Relaxed structures: NaS

Biaxial strain was applied to NaS in the (0001) plane. Positive strain is tensile. The atoms and the rest of the lattice relaxed, so that the only stress is the imposed one.

NaS (P63/mmc), relaxed in LDA (GPAW):
{"group": "P6_3/mmc", "cell": {"a": 4.37, "c": 9.848}, "sites": [["Na", "2a", 0, 0, 0], ["Na", "2c", "1/3", "2/3", 0.25], ["S", "4f", "1/3", "2/3", 0.6404]]}

NaS (P63/mmc), +1% biaxial strain in the (0001) plane, relaxed in PBEsol (VASP):
{"group": "P6_3/mmc", "cell": {"a": 4.501, "c": 9.991}, "sites": [["Na", "2a", 0, 0, 0], ["Na", "2c", "1/3", "2/3", 0.25], ["S", "4f", "1/3", "2/3", 0.642]]}

NaS (P63/mmc), +1% biaxial strain in the (0001) plane, relaxed in LDA (GPAW):
{"group": "P6_3/mmc", "cell": {"a": 4.414, "c": 9.803}, "sites": [["Na", "2a", 0, 0, 0], ["Na", "2c", "1/3", "2/3", 0.25], ["S", "4f", "1/3", "2/3", 0.6399]]}

NaS (P63/mmc), +2% biaxial strain in the (0001) plane, relaxed in PBEsol (VASP):
{"group": "P6_3/mmc", "cell": {"a": 4.545, "c": 9.947}, "sites": [["Na", "2a", 0, 0, 0], ["Na", "2c", "1/3", "2/3", 0.25], ["S", "4f", "1/3", "2/3", 0.6416]]}

NaS (P63/mmc), +2% biaxial strain in the (0001) plane, relaxed in LDA (GPAW):
{"group": "P6_3/mmc", "cell": {"a": 4.457, "c": 9.757}, "sites": [["Na", "2a", 0, 0, 0], ["Na", "2c", "1/3", "2/3", 0.25], ["S", "4f", "1/3", "2/3", 0.6394]]}

NaS (P63/mmc), +3% biaxial strain in the (0001) plane, relaxed in PBEsol (VASP):
{"group": "P6_3/mmc", "cell": {"a": 4.59, "c": 9.905}, "sites": [["Na", "2a", 0, 0, 0], ["Na", "2c", "1/3", "2/3", 0.25], ["S", "4f", "1/3", "2/3", 0.6411]]}

NaS (P63/mmc), +3% biaxial strain in the (0001) plane, relaxed in LDA (GPAW):
{"group": "P6_3/mmc", "cell": {"a": 4.501, "c": 9.714}, "sites": [["Na", "2a", 0, 0, 0], ["Na", "2c", "1/3", "2/3", 0.25], ["S", "4f", "1/3", "2/3", 0.639]]}

NaS (P63/mmc), +3% biaxial strain in the (0001) plane, other dimensions held, relaxed in PBEsol (VASP):
{"group": "P6_3/mmc", "cell": {"a": 4.59, "c": 10.036}, "sites": [["Na", "2a", 0, 0, 0], ["Na", "2c", "1/3", "2/3", 0.25], ["S", "4f", "1/3", "2/3", 0.6425]]}

NaS (P63/mmc), +3% biaxial strain in the (0001) plane, other dimensions held, relaxed in LDA (GPAW):
{"group": "P6_3/mmc", "cell": {"a": 4.501, "c": 9.849}, "sites": [["Na", "2a", 0, 0, 0], ["Na", "2c", "1/3", "2/3", 0.25], ["S", "4f", "1/3", "2/3", 0.6404]]}
